Crystal record: PdPt3Ag2S6 (C2/m)

This crystal was derived from Pd2AgS3 (P-3m1) by replacing 75% of the Pd by Pt in an ordered pattern.

How was it computed?
We optimised the atoms and lattice with plane-wave HSE06 in our DFT code, keeping the symmetry. For comparison we relaxed it with r2SCAN (our DFT code) and r2SCAN+SOC (our DFT code).

Computing times, on virtual CPUs of a shared AMD EPYC server
Method | k-points | One run
HSE06 (our DFT code) | 4×4×5 | 46 s on 4 CPUs
r2SCAN (our DFT code) | 4×4×5 | 58 s on 1 CPU
r2SCAN+SOC (our DFT code) | 4×4×5 | 61 s on 2 CPUs
LMBJ (VASP) | 4×4×5 | not given
TPSSh (VASP) | 2×2×3 | not given
One run is the wall time to compute the 12-atom cell from scratch, at fixed geometry with those k-points, plus any analysis of its bands, orbitals and charges, which differs between methods. Semilocal runs correct the energies, forces and stresses of TPSSh (VASP) for a coarse k-mesh, and a single run's time leaves them out.

The formation energy's elemental references include the S8 molecule.

Where are the atoms?
The crystal is monoclinic (C2/m). Its primitive cell in POSCAR format:
PdPt3Ag2S6
1.0
7.0412 0 0
-3.5206 6.0956 -0.1495
0 -0.1238 5.3264
S Pt Pd Ag
6 3 1 2
Direct
0.1667 0.8182 0.7786
0.8333 0.1818 0.2214
0.1667 0.3334 0.7798
0.8333 0.6666 0.2202
0.6516 0.8182 0.7786
0.3484 0.1818 0.2214
0 0 0
0 0.5 0
0.5 0.5 0
0.5 0 0
0.338 0.676 0.3812
0.662 0.324 0.6188

What does the calculation predict?
Band gap (eV): HSE06 gives 1.16, r2SCAN gives 0.50, r2SCAN+SOC gives 0.52
Formation energy (eV/atom): HSE06 gives −0.433, r2SCAN gives −0.419, r2SCAN+SOC gives −0.410
Volume per atom (Å³): HSE06 gives 19.04, r2SCAN gives 18.69, r2SCAN+SOC gives 18.68

In HSE06 the gap is indirect. PBEsol in our DFT code disagrees on the band gap, giving 0.16 eV.

What is known of its stability?
At 0 K, HSE06 finds no imaginary vibration at the zone centre, though the machine-learned potential MACE-MPA-0 finds almost no stiffness against one strain. Its HSE06 energy of mixing from Pd2AgS3 and Pt2AgS3 in the P-3m1 structure is −9 meV/atom.